Relaxed structures: Ba2MgAg2

In Ba2MgAg2, one Mg atom in 6 was replaced by Li, Al or Ca. All runs used one cell of 30 atoms, in which the atoms and the lattice relaxed.

Ba2MgAg2 (P4/mbm), relaxed in r2SCAN:
{"group": "P4/mbm", "cell": {"a": 8.559, "c": 4.607}, "sites": [["Ag", "4h", 0.1189, 0.3811, 0.5], ["Ba", "4g", 0.1792, 0.6792, 0], ["Mg", "2b", 0, 0, 0.5]]}

Ba2MgAg2 (P4/mbm), relaxed in PBEsol:
{"group": "P4/mbm", "cell": {"a": 8.314, "c": 4.585}, "sites": [["Ag", "4h", 0.1217, 0.3783, 0.5], ["Ba", "4g", 0.1766, 0.6766, 0], ["Mg", "2b", 0, 0, 0.5]]}

Ba2MgAg2 (P4/mbm), relaxed in HSE06:
{"group": "P4/mbm", "cell": {"a": 8.675, "c": 4.631}, "sites": [["Ag", "4h", 0.1189, 0.3811, 0.5], ["Ba", "4g", 0.1787, 0.6787, 0], ["Mg", "2b", 0, 0, 0.5]]}

Ba2MgAg2 (P4/mbm), relaxed in HISS:
{"group": "P4/mbm", "cell": {"a": 8.706, "c": 4.634}, "sites": [["Ag", "4h", 0.1185, 0.3815, 0.5], ["Ba", "4g", 0.179, 0.679, 0], ["Mg", "2b", 0, 0, 0.5]]}

Li substituting for Mg in Ba2MgAg2 (P4/mbm), 1 in 6, relaxed in r2SCAN:
{"group": "P4/m", "cell": {"a": 8.548, "c": 13.899}, "sites": [["Ag", "4j", 0.1243, 0.3877, 0], ["Ag", "8l", 0.1187, 0.3803, 0.3335], ["Ba", "4k", 0.1797, 0.6785, 0.5], ["Ba", "8l", 0.1787, 0.6783, 0.1677], ["Li", "1a", 0, 0, 0], ["Mg", "1c", 0.5, 0.5, 0], ["Mg", "2g", 0, 0, 0.3367], ["Mg", "2h", 0.5, 0.5, 0.3334]]}

Li substituting for Mg in Ba2MgAg2 (P4/mbm), 1 in 6, relaxed in PBEsol:
{"group": "P4/m", "cell": {"a": 8.307, "c": 13.817}, "sites": [["Ag", "4j", 0.1269, 0.3848, 0], ["Ag", "8l", 0.1215, 0.3776, 0.3335], ["Ba", "4k", 0.1772, 0.6759, 0.5], ["Ba", "8l", 0.1761, 0.6761, 0.1675], ["Li", "1a", 0, 0, 0], ["Mg", "1c", 0.5, 0.5, 0], ["Mg", "2g", 0, 0, 0.3365], ["Mg", "2h", 0.5, 0.5, 0.3329]]}

Li substituting for Mg in Ba2MgAg2 (P4/mbm), 1 in 6, relaxed in HSE06:
{"group": "P4/m", "cell": {"a": 8.653, "c": 14.003}, "sites": [["Ag", "4j", 0.1226, 0.3854, 0], ["Ag", "8l", 0.1183, 0.3795, 0.3336], ["Ba", "4k", 0.1794, 0.6778, 0.5], ["Ba", "8l", 0.1789, 0.6772, 0.1678], ["Li", "1a", 0, 0, 0], ["Mg", "1c", 0.5, 0.5, 0], ["Mg", "2g", 0, 0, 0.3373], ["Mg", "2h", 0.5, 0.5, 0.3342]]}

Li substituting for Mg in Ba2MgAg2 (P4/mbm), 1 in 6, relaxed in HISS:
{"group": "P4/m", "cell": {"a": 8.685, "c": 14.019}, "sites": [["Ag", "4j", 0.1223, 0.3862, 0], ["Ag", "8l", 0.1175, 0.3797, 0.3337], ["Ba", "4k", 0.1799, 0.678, 0.5], ["Ba", "8l", 0.1794, 0.6773, 0.1679], ["Li", "1a", 0, 0, 0], ["Mg", "1c", 0.5, 0.5, 0], ["Mg", "2g", 0, 0, 0.3376], ["Mg", "2h", 0.5, 0.5, 0.3345]]}

Al substituting for Mg in Ba2MgAg2 (P4/mbm), 1 in 6, relaxed in r2SCAN:
{"group": "P4/m", "cell": {"a": 8.541, "c": 13.732}, "sites": [["Ag", "4j", 0.1207, 0.3839, 0], ["Ag", "8l", 0.1212, 0.3837, 0.332], ["Al", "1a", 0, 0, 0], ["Ba", "4k", 0.1797, 0.6786, 0.5], ["Ba", "8l", 0.1734, 0.6884, 0.1624], ["Mg", "1c", 0.5, 0.5, 0], ["Mg", "2g", 0, 0, 0.3377], ["Mg", "2h", 0.5, 0.5, 0.3267]]}

Al substituting for Mg in Ba2MgAg2 (P4/mbm), 1 in 6, relaxed in PBEsol:
{"group": "P4/m", "cell": {"a": 8.28, "c": 13.712}, "sites": [["Ag", "4j", 0.1177, 0.3739, 0], ["Ag", "8l", 0.1228, 0.3796, 0.3321], ["Al", "1a", 0, 0, 0], ["Ba", "4k", 0.1774, 0.6765, 0.5], ["Ba", "8l", 0.1732, 0.6837, 0.1626], ["Mg", "1c", 0.5, 0.5, 0], ["Mg", "2g", 0, 0, 0.3352], ["Mg", "2h", 0.5, 0.5, 0.3285]]}

Al substituting for Mg in Ba2MgAg2 (P4/mbm), 1 in 6, relaxed in HSE06:
{"group": "P4/m", "cell": {"a": 8.643, "c": 13.818}, "sites": [["Ag", "4j", 0.1204, 0.3835, 0], ["Ag", "8l", 0.1223, 0.3846, 0.3317], ["Al", "1a", 0, 0, 0], ["Ba", "4k", 0.1782, 0.6792, 0.5], ["Ba", "8l", 0.1723, 0.6889, 0.1616], ["Mg", "1c", 0.5, 0.5, 0], ["Mg", "2g", 0, 0, 0.3363], ["Mg", "2h", 0.5, 0.5, 0.3264]]}

Al substituting for Mg in Ba2MgAg2 (P4/mbm), 1 in 6, relaxed in HISS:
{"group": "P4/m", "cell": {"a": 8.667, "c": 13.836}, "sites": [["Ag", "4j", 0.1197, 0.3833, 0], ["Ag", "8l", 0.1222, 0.3853, 0.3316], ["Al", "1a", 0, 0, 0], ["Ba", "4k", 0.1783, 0.6796, 0.5], ["Ba", "8l", 0.1724, 0.6893, 0.1615], ["Mg", "1c", 0.5, 0.5, 0], ["Mg", "2g", 0, 0, 0.3363], ["Mg", "2h", 0.5, 0.5, 0.326]]}

Ca substituting for Mg in Ba2MgAg2 (P4/mbm), 1 in 6, relaxed in r2SCAN:
{"group": "P4/m", "cell": {"a": 8.619, "c": 13.834}, "sites": [["Ag", "4j", 0.1166, 0.3782, 0], ["Ag", "8l", 0.1157, 0.3778, 0.3347], ["Ba", "4k", 0.1779, 0.6799, 0.5], ["Ba", "8l", 0.1849, 0.6689, 0.1706], ["Ca", "1a", 0, 0, 0], ["Mg", "1c", 0.5, 0.5, 0], ["Mg", "2g", 0, 0, 0.3218], ["Mg", "2h", 0.5, 0.5, 0.3424]]}

Ca substituting for Mg in Ba2MgAg2 (P4/mbm), 1 in 6, relaxed in PBEsol:
{"group": "P4/m", "cell": {"a": 8.36, "c": 13.793}, "sites": [["Ag", "4j", 0.1227, 0.3795, 0], ["Ag", "8l", 0.1199, 0.3765, 0.3347], ["Ba", "4k", 0.175, 0.6781, 0.5], ["Ba", "8l", 0.1809, 0.6688, 0.1704], ["Ca", "1a", 0, 0, 0], ["Mg", "1c", 0.5, 0.5, 0], ["Mg", "2g", 0, 0, 0.3249], ["Mg", "2h", 0.5, 0.5, 0.3408]]}

Ca substituting for Mg in Ba2MgAg2 (P4/mbm), 1 in 6, relaxed in HSE06:
{"group": "P4/m", "cell": {"a": 8.737, "c": 13.92}, "sites": [["Ag", "4j", 0.1164, 0.3779, 0], ["Ag", "8l", 0.1153, 0.3775, 0.3347], ["Ba", "4k", 0.1782, 0.679, 0.5], ["Ba", "8l", 0.1848, 0.6685, 0.1705], ["Ca", "1a", 0, 0, 0], ["Mg", "1c", 0.5, 0.5, 0], ["Mg", "2g", 0, 0, 0.3217], ["Mg", "2h", 0.5, 0.5, 0.3424]]}

Ca substituting for Mg in Ba2MgAg2 (P4/mbm), 1 in 6, relaxed in HISS:
{"group": "P4/m", "cell": {"a": 8.771, "c": 13.923}, "sites": [["Ag", "4j", 0.1164, 0.379, 0], ["Ag", "8l", 0.1144, 0.3776, 0.3347], ["Ba", "4k", 0.1787, 0.6791, 0.5], ["Ba", "8l", 0.1854, 0.6684, 0.1705], ["Ca", "1a", 0, 0, 0], ["Mg", "1c", 0.5, 0.5, 0], ["Mg", "2g", 0, 0, 0.3216], ["Mg", "2h", 0.5, 0.5, 0.3429]]}
